Trigonal Ge7C5 from first principles

This crystal was built from Ge7Si5 (R3; itself made from Ge by substitution) by replacing Si by C.

Structure relaxed by r2SCAN in the program VASP. Also run on that structure: the hybrid HSE06@PBE (GPAW). Relaxed separately: PBEsol (VASP) and the machine-learned potential PET-OMat-S.

Computing times, on virtual CPUs of a shared Intel Xeon server
Method | k-points | One run
r2SCAN (VASP) | 5×5×5 | not given
r2SCAN (GPAW) | 5×5×5 | 3.5 min on 6 CPUs
PBEsol (VASP) | 5×5×5 | not given
MS2 (GPAW) | 5×5×5 | 3.6 min on 6 CPUs
HSE06@PBE (GPAW) | 3×3×3 | 60 s on 2 CPUs
PET-OMat-S | n/a | under 1 s on 1 CPU
One run is the wall time to compute the 12-atom cell from scratch, at fixed geometry with those k-points, plus any analysis of its bands, orbitals and charges, which differs between methods.

The formation energy's elemental references include diamond-cubic C.

The crystal is trigonal (R3). Its primitive cell in extended XYZ format, in Å:
12
Lattice="2.8985 1.6734 5.6501 -2.8985 1.6734 5.6501 0 -3.3468 5.6501" pbc="T T T"
C 0 0 10.754
C 0 0 9.161
C 0 0 4.975
C 0 0 3.363
C 0 0 14.461
Ge 1.884 -0.022 8.32
Ge 1.764 -0.23 5.865
Ge -0.923 1.643 8.32
Ge -0.683 1.643 5.865
Ge 0 0 16.432
Ge -0.961 -1.621 8.32
Ge -1.081 -1.413 5.865

Property | Method and value
Band gap (eV) | r2SCAN gives 0.67, HSE06@PBE gives 1.16, PBEsol gives 0.42
Formation energy (eV/atom) | r2SCAN gives 0.540, PBEsol gives 0.537, PET-OMat-S gives 0.539
Volume per atom (Å³) | r2SCAN gives 13.70, PBEsol gives 13.58, PET-OMat-S gives 14.06
Bulk modulus (GPa) | PET-OMat-S gives 122
Harmonic-mean electron mass (m_e) | r2SCAN gives 0.331, PBEsol gives 0.330
Harmonic-mean hole mass (m_e) | r2SCAN gives 0.27, PBEsol gives 0.29

In r2SCAN the gap is indirect; the valence edge is mainly C p and Ge p.

At 0 K, PET-OMat-S finds no imaginary vibration at the zone centre. In r2SCAN it is unstable against its elements.